Relaxed structures: CuCNS

In CuCNS, every S atom was replaced by O, Se or Te. Each began in the structure of CuCNS, and the atoms and the lattice relaxed within its symmetry.

CuCNS (P63mc), relaxed in r2SCAN (VASP):
{"group": "P6_3mc", "cell": {"a": 3.785, "c": 10.922}, "sites": [["C", "2b", "1/3", "2/3", 0.28], ["Cu", "2b", "1/3", "2/3", 0.0006], ["N", "2b", "1/3", "2/3", 0.1729], ["S", "2b", "1/3", "2/3", 0.4316]]}

CuCNS (P63mc), relaxed in LDA (GPAW):
{"group": "P6_3mc", "cell": {"a": 3.691, "c": 10.793}, "sites": [["C", "2b", "1/3", "2/3", 0.2798], ["Cu", "2b", "1/3", "2/3", 0.0006], ["N", "2b", "1/3", "2/3", 0.1716], ["S", "2b", "1/3", "2/3", 0.4331]]}

CuCNS (P63mc), relaxed in LAK (VASP):
{"group": "P6_3mc", "cell": {"a": 3.854, "c": 11.012}, "sites": [["C", "2b", "1/3", "2/3", 0.2805], ["Cu", "2b", "1/3", "2/3", 0.9996], ["N", "2b", "1/3", "2/3", 0.1741], ["S", "2b", "1/3", "2/3", 0.4309]]}

CuCNO (P63mc), unstable to distortion according to a learned potential, relaxed in PBEsol (VASP):
{"group": "P6_3mc", "cell": {"a": 3.175, "c": 10.914}, "sites": [["C", "2b", "1/3", "2/3", 0.2872], ["Cu", "2b", "1/3", "2/3", 0.0153], ["N", "2b", "1/3", "2/3", 0.1798], ["O", "2b", "1/3", "2/3", 0.4027]]}

CuCNO (P63mc), unstable to distortion according to a learned potential, relaxed in LDA (GPAW):
{"group": "P6_3mc", "cell": {"a": 3.072, "c": 10.838}, "sites": [["C", "2b", "1/3", "2/3", 0.2873], ["Cu", "2b", "1/3", "2/3", 0.0153], ["N", "2b", "1/3", "2/3", 0.1799], ["O", "2b", "1/3", "2/3", 0.4027]]}

CuCNSe (P63mc), relaxed in PBEsol (VASP):
{"group": "P6_3mc", "cell": {"a": 3.99, "c": 11.153}, "sites": [["C", "2b", "1/3", "2/3", 0.2747], ["Cu", "2b", "1/3", "2/3", 0.0024], ["N", "2b", "1/3", "2/3", 0.1695], ["Se", "2b", "1/3", "2/3", 0.4385]]}

CuCNSe (P63mc), relaxed in LDA (GPAW):
{"group": "P6_3mc", "cell": {"a": 3.913, "c": 11.065}, "sites": [["C", "2b", "1/3", "2/3", 0.2746], ["Cu", "2b", "1/3", "2/3", 0.0025], ["N", "2b", "1/3", "2/3", 0.1693], ["Se", "2b", "1/3", "2/3", 0.4387]]}

CuCNTe (P63mc), relaxed in PBEsol (VASP):
{"group": "P6_3mc", "cell": {"a": 4.271, "c": 11.556}, "sites": [["C", "2b", "1/3", "2/3", 0.2683], ["Cu", "2b", "1/3", "2/3", 0.0045], ["N", "2b", "1/3", "2/3", 0.1668], ["Te", "2b", "1/3", "2/3", 0.4454]]}

CuCNTe (P63mc), relaxed in LDA (GPAW):
{"group": "P6_3mc", "cell": {"a": 4.189, "c": 11.43}, "sites": [["C", "2b", "1/3", "2/3", 0.2686], ["Cu", "2b", "1/3", "2/3", 0.0043], ["N", "2b", "1/3", "2/3", 0.1667], ["Te", "2b", "1/3", "2/3", 0.4456]]}

CuCNTe (P63mc), relaxed in LAK (VASP):
{"group": "P6_3mc", "cell": {"a": 4.404, "c": 11.691}, "sites": [["C", "2b", "1/3", "2/3", 0.2688], ["Cu", "2b", "1/3", "2/3", 0.0025], ["N", "2b", "1/3", "2/3", 0.1687], ["Te", "2b", "1/3", "2/3", 0.4451]]}

CuCNSe (P63mc), held on the lattice of CuCNS, relaxed in r2SCAN (VASP):
{"group": "P6_3mc", "cell": {"a": 3.785, "c": 10.919}, "sites": [["C", "2b", "1/3", "2/3", 0.2753], ["Cu", "2b", "1/3", "2/3", 0.0016], ["N", "2b", "1/3", "2/3", 0.169], ["Se", "2b", "1/3", "2/3", 0.4392]]}

CuCNSe (P63mc), held on the lattice of CuCNS, relaxed in PBEsol (VASP):
{"group": "P6_3mc", "cell": {"a": 3.762, "c": 10.864}, "sites": [["C", "2b", "1/3", "2/3", 0.2754], ["Cu", "2b", "1/3", "2/3", 0.0014], ["N", "2b", "1/3", "2/3", 0.168], ["Se", "2b", "1/3", "2/3", 0.4402]]}

CuCNSe (P63mc), held on the lattice of CuCNS, relaxed in LDA (GPAW):
{"group": "P6_3mc", "cell": {"a": 3.691, "c": 10.794}, "sites": [["C", "2b", "1/3", "2/3", 0.2752], ["Cu", "2b", "1/3", "2/3", 0.0022], ["N", "2b", "1/3", "2/3", 0.168], ["Se", "2b", "1/3", "2/3", 0.4397]]}
